Crystal record: SnSi2C3 (I-4m2)

This crystal was built from PbSi2C3 (I-4m2; itself made from SiC by substitution) by replacing Pb by Sn.

The geometry is from PBEsol (VASP, 520 eV cutoff) under symmetry constraints. Single-point runs followed with G0W0@PBE (VASP) and mBJ (VASP). Values from the machine-learned potential PET-OMat-S follow a separate relaxation.

Computing times, on virtual CPUs of a shared server
Method | k-points | One run
PBEsol (VASP) | 8×8×8 | not given
mBJ (VASP) | 8×8×8 | not given
PBE0@PBE (GPAW) | 4×4×4 | 4 min on 2 CPUs
G0W0@PBE (VASP) | 4×4×4 | not given
PET-OMat-S | n/a | under 1 s on 1 CPU
One run is the wall time to compute the 6-atom cell from scratch, at fixed geometry with those k-points, plus any analysis of its bands, orbitals and charges, which differs between methods.

The G0W0@PBE gap is rough, as its k-mesh is coarse. The formation energy's elemental references include diamond-cubic C.

The crystal is tetragonal (I-4m2). Its primitive cell in extended XYZ format, in Å:
6
Lattice="0 -3.2298 0 -3.2298 0 0 1.6149 -1.6149 -6.9079" pbc="T T T"
C 0 -3.23 -2.066
C -1.615 -1.615 0
C -1.615 -1.615 -4.842
Si 0 -1.615 -5.855
Si 0 -1.615 -1.053
Sn -1.615 -3.23 -3.454

Si has 4 C at 1.91 to 1.93 Å; Sn has 4 C at 2.13 Å.

At 0 K, PBEsol finds no imaginary vibration at the zone centre. In PBEsol it is unstable against its elements.

Property | Method and value
Band gap (eV) | PBEsol gives 1.04, G0W0@PBE gives 1.78, mBJ gives 1.90
Formation energy (eV/atom) | PBEsol gives 0.164, PET-OMat-S gives 0.171
Volume per atom (Å³) | PBEsol gives 12.01, PET-OMat-S gives 12.24
Mean static permittivity | PBEsol gives 11.7
Bulk modulus (GPa) | PBEsol gives 189, PET-OMat-S gives 174
Harmonic-mean electron mass (m_e) | PBEsol gives 0.296, mBJ gives 0.328

In PBEsol the gap is indirect; the valence edge is mainly C p. The hybrid PBE0@PBE in the program GPAW disagrees on the band gap, giving 2.56 eV.